Relaxed structures: C

Sheets with different numbers of (0001) layers were taken from layered C, stacked as in the bulk. Each sheet stands free in vacuum, and its atoms and in-plane lattice relaxed.

C (P63/mmc), relaxed in LDA (ABINIT):
{"group": "P6_3/mmc", "cell": {"a": 2.449, "c": 6.677}, "sites": [["C", "2b", 0, 0, 0.25], ["C", "2c", "1/3", "2/3", 0.25]]}
